Relaxed structures: TaW2S3Se3

Sheets with different numbers of (001) layers were taken from layered TaW2S3Se3, stacked as in the bulk. Indices refer to the conventional cell of the ordered crystal (Cm). On the hexagonal axes of the simpler crystal in which Ta and W aren't told apart, (001) is of the type {0001}. Each sheet stands free in vacuum, and its atoms and in-plane lattice relaxed.

TaW2S3Se3 (Cm), relaxed in rVV10:
{"group": "Cm", "cell": {"a": 17.386, "b": 3.343, "c": 6.558, "beta": 107.19}, "sites": [["S", "2a", 0.0855, 0, 0.7498], ["S", "2a", 0.2504, 0.5, 0.7499], ["S", "2a", 0.4135, 0, 0.7455], ["Se", "2a", 0.1421, 0, 0.2647], ["Se", "2a", 0.3078, 0.5, 0.2664], ["Se", "2a", 0.4729, 0, 0.2693], ["Ta", "2a", 0.4972, 0.5, 0.9882], ["W", "2a", 0.1678, 0.5, 0.9915], ["W", "2a", 0.3315, 0, 0.9929]]}

A sheet of TaW2S3Se3 (Cm), 1 layer, relaxed in r2SCAN+D3(BJ):
9
Lattice="8.736 -0.0001 0 -0.6231 3.2403 0 0 0 16.2819" pbc="T T F"
S 0.673 1.81 6.526
S 3.732 0.718 6.554
S 6.197 2.872 6.551
Ta 0.029 0.006 8.021
W 5.58 1.073 8.046
W 2.515 2.164 8.06
Se 3.74 0.719 9.736
Se 6.214 2.875 9.719
Se 0.651 1.805 9.751

A sheet of TaW2S3Se3 (Cm), 1 layer, relaxed in rVV10:
9
Lattice="8.8515 -0.0001 0 -0.6314 3.2832 0 0 0 16.2819" pbc="T T F"
S 3.782 0.727 6.528
S 0.68 1.833 6.501
S 6.28 2.91 6.525
Ta 0.028 0.005 8.016
W 5.655 1.088 8.042
W 2.548 2.192 8.056
Se 6.298 2.913 9.75
Se 3.79 0.729 9.767
Se 0.658 1.829 9.781

A sheet of TaW2S3Se3 (Cm), 2 layers, relaxed in r2SCAN+D3(BJ):
18
Lattice="8.7282 0 0 -0.6225 3.2372 0 0 0 22.5472" pbc="T T F"
S 0.67 1.807 6.54
S 3.727 0.717 6.569
S 6.188 2.868 6.568
Ta 0.027 0.005 8.039
W 5.571 1.071 8.067
W 2.511 2.161 8.078
Se 6.207 2.872 9.737
Se 3.732 0.718 9.754
Se 0.648 1.803 9.767
S 5.611 1.079 12.803
S 2.548 2.168 12.776
S 8.076 3.232 12.8
Ta 1.905 0.366 14.273
W 7.458 1.434 14.29
W 4.392 2.523 14.302
Se 5.617 1.08 15.981
Se 2.533 2.165 16.002
Se 8.087 3.234 15.97

A sheet of TaW2S3Se3 (Cm), 2 layers, relaxed in rVV10:
18
Lattice="8.8505 0 0 -0.6313 3.2827 0 0 0 22.5472" pbc="T T F"
S 3.78 0.727 6.521
S 0.679 1.833 6.492
S 6.276 2.909 6.52
Ta 0.027 0.005 8.01
W 5.651 1.087 8.04
W 2.547 2.192 8.05
Se 6.297 2.913 9.746
Se 3.786 0.728 9.762
Se 0.655 1.828 9.774
S 5.689 1.094 12.799
S 2.58 2.198 12.773
S 8.19 3.277 12.796
Ta 1.93 0.371 14.292
W 7.563 1.454 14.309
W 4.452 2.558 14.321
Se 5.696 1.095 16.033
Se 8.201 3.279 16.023
Se 2.566 2.195 16.055

A sheet of TaW2S3Se3 (Cm), 3 layers, relaxed in r2SCAN+D3(BJ):
27
Lattice="8.7257 0.0001 0 -0.6223 3.2362 0 0 0 28.8124" pbc="T T F"
S 3.724 0.716 6.591
S 0.669 1.807 6.562
S 6.185 2.867 6.59
Ta 0.026 0.005 8.062
W 5.567 1.071 8.09
W 2.509 2.16 8.1
Se 3.73 0.717 9.777
Se 0.646 1.802 9.79
Se 6.205 2.871 9.759
S 5.607 1.078 12.821
S 2.545 2.167 12.792
S 8.07 3.23 12.819
Ta 1.902 0.366 14.291
W 7.452 1.433 14.312
W 4.388 2.522 14.321
Se 5.611 1.079 15.998
Se 2.528 2.164 16.017
Se 8.084 3.233 15.987
S 1.849 0.356 19.042
S 7.487 1.44 19.045
S 4.425 2.529 19.018
Ta 3.783 0.728 20.515
W 0.608 1.795 20.532
W 6.269 2.883 20.545
Se 1.86 0.358 22.213
Se 7.494 1.441 22.224
Se 4.41 2.526 22.245

A sheet of TaW2S3Se3 (Cm), 3 layers, relaxed in rVV10:
27
Lattice="8.8509 0.0001 0 -0.6313 3.2827 0 0 0 28.8124" pbc="T T F"
S 3.78 0.727 6.521
S 0.679 1.833 6.492
S 6.276 2.909 6.52
Ta 0.026 0.005 8.01
W 5.65 1.086 8.04
W 2.546 2.192 8.051
Se 6.297 2.913 9.746
Se 3.785 0.728 9.763
Se 0.655 1.828 9.774
S 5.688 1.094 12.794
S 2.579 2.198 12.766
S 8.187 3.277 12.792
Ta 1.928 0.371 14.286
W 7.56 1.454 14.307
W 4.451 2.558 14.316
Se 5.692 1.095 16.029
Se 2.563 2.195 16.047
Se 8.201 3.279 16.019
S 4.485 2.565 19.038
S 1.876 0.361 19.061
S 7.594 1.46 19.064
Ta 3.834 0.737 20.556
W 0.617 1.821 20.573
W 6.357 2.924 20.585
Se 1.887 0.363 22.288
Se 7.6 1.462 22.298
Se 4.471 2.562 22.32
